Relaxed structures: PbSn4SeTe4

Biaxial strain was applied to PbSn4SeTe4 in the (001) plane. Positive strain is tensile. Indices refer to the conventional cell of the ordered crystal (I4/mmm). The atoms and the rest of the lattice relaxed, so that the only stress is the imposed one.

PbSn4SeTe4 (I4/mmm), -1% biaxial strain in the (001) plane, relaxed in PBEsol (VASP):
{"group": "I4/mmm", "cell": {"a": 4.375, "c": 31.315}, "sites": [["Pb", "2a", 0, 0, 0], ["Se", "2b", 0, 0, 0.5], ["Sn", "4e", 0, 0, 0.2021], ["Sn", "4e", 0, 0, 0.4048], ["Te", "4e", 0, 0, 0.1016], ["Te", "4e", 0, 0, 0.3019]]}

PbSn4SeTe4 (I4/mmm), +1% biaxial strain in the (001) plane, relaxed in PBEsol (VASP):
{"group": "I4/mmm", "cell": {"a": 4.463, "c": 31.252}, "sites": [["Pb", "2a", 0, 0, 0], ["Se", "2b", 0, 0, 0.5], ["Sn", "4e", 0, 0, 0.2016], ["Sn", "4e", 0, 0, 0.4043], ["Te", "4e", 0, 0, 0.1014], ["Te", "4e", 0, 0, 0.3018]]}

PbSn4SeTe4 (I4/mmm), +2% biaxial strain in the (001) plane, relaxed in PBEsol (VASP):
{"group": "I4/mmm", "cell": {"a": 4.507, "c": 31.224}, "sites": [["Pb", "2a", 0, 0, 0], ["Se", "2b", 0, 0, 0.5], ["Sn", "4e", 0, 0, 0.2014], ["Sn", "4e", 0, 0, 0.4041], ["Te", "4e", 0, 0, 0.1012], ["Te", "4e", 0, 0, 0.3017]]}

PbSn4SeTe4 (I4/mmm), +2% biaxial strain in the (001) plane, other dimensions held, relaxed in PBEsol (VASP):
{"group": "I4/mmm", "cell": {"a": 4.507, "c": 31.283}, "sites": [["Pb", "2a", 0, 0, 0], ["Se", "2b", 0, 0, 0.5], ["Sn", "4e", 0, 0, 0.2014], ["Sn", "4e", 0, 0, 0.4042], ["Te", "4e", 0, 0, 0.1012], ["Te", "4e", 0, 0, 0.3017]]}
